Relaxed structures: WMoTe4

In WMoTe4, one Te atom in 24 (site 3 of 4) was replaced by As, Sb or Bi. All runs used one cell of 36 atoms, in which the atoms and the lattice relaxed.

As substituting for Te (site 3 of 4) in WMoTe4 (P-3m1), 1 in 24, relaxed in rVV10:
{"group": "P31m", "cell": {"a": 6.227, "c": 28.182}, "sites": [["As", "1a", 0, 0, 0.186], ["Mo", "1a", 0, 0, 0.8768], ["Mo", "2b", "1/3", "2/3", 0.8767], ["Mo", "3c", 0, 0.6774, 0.1293], ["Te", "1a", 0, 0, 0.0622], ["Te", "1a", 0, 0, 0.5591], ["Te", "1a", 0, 0, 0.6891], ["Te", "2b", "1/3", "2/3", 0.065], ["Te", "2b", "1/3", "2/3", 0.1921], ["Te", "2b", "1/3", "2/3", 0.5591], ["Te", "2b", "1/3", "2/3", 0.6891], ["Te", "3c", 0, 0.666, 0.4363], ["Te", "3c", 0, 0.6664, 0.9416], ["Te", "3c", 0, 0.6668, 0.812], ["Te", "3c", 0, 0.6686, 0.3064], ["W", "1a", 0, 0, 0.3716], ["W", "2b", "1/3", "2/3", 0.3711], ["W", "3c", 0, 0.6668, 0.624]]}

Sb substituting for Te (site 3 of 4) in WMoTe4 (P-3m1), 1 in 24, relaxed in rVV10:
{"group": "P31m", "cell": {"a": 6.241, "c": 28.231}, "sites": [["Mo", "1a", 0, 0, 0.8762], ["Mo", "2b", "1/3", "2/3", 0.8763], ["Mo", "3c", 0, 0.6643, 0.1272], ["Sb", "1a", 0, 0, 0.1918], ["Te", "1a", 0, 0, 0.0636], ["Te", "1a", 0, 0, 0.5596], ["Te", "1a", 0, 0, 0.6891], ["Te", "2b", "1/3", "2/3", 0.062], ["Te", "2b", "1/3", "2/3", 0.1911], ["Te", "2b", "1/3", "2/3", 0.5596], ["Te", "2b", "1/3", "2/3", 0.6891], ["Te", "3c", 0, 0.6663, 0.4371], ["Te", "3c", 0, 0.6666, 0.8117], ["Te", "3c", 0, 0.6669, 0.9409], ["Te", "3c", 0, 0.6681, 0.3077], ["W", "1a", 0, 0, 0.3725], ["W", "2b", "1/3", "2/3", 0.3722], ["W", "3c", 0, 0.6667, 0.6243]]}

Bi substituting for Te (site 3 of 4) in WMoTe4 (P-3m1), 1 in 24, spin-polarized, relaxed in rVV10:
{"group": "P31m", "cell": {"a": 6.227, "c": 28.515}, "sites": [["Bi", "1a", 0, 0, 0.1951], ["Mo", "1a", 0, 0, 0.8751], ["Mo", "2b", "1/3", "2/3", 0.8751], ["Mo", "3c", 0, 0.6657, 0.1236], ["Te", "1a", 0, 0, 0.0608], ["Te", "1a", 0, 0, 0.561], ["Te", "1a", 0, 0, 0.6894], ["Te", "2b", "1/3", "2/3", 0.0594], ["Te", "2b", "1/3", "2/3", 0.1879], ["Te", "2b", "1/3", "2/3", 0.561], ["Te", "2b", "1/3", "2/3", 0.6895], ["Te", "3c", 0, 0.6664, 0.3108], ["Te", "3c", 0, 0.6666, 0.8111], ["Te", "3c", 0, 0.6668, 0.9392], ["Te", "3c", 0, 0.6669, 0.4393], ["W", "1a", 0, 0, 0.375], ["W", "2b", "1/3", "2/3", 0.3751], ["W", "3c", 0, 0.6666, 0.6252]]}
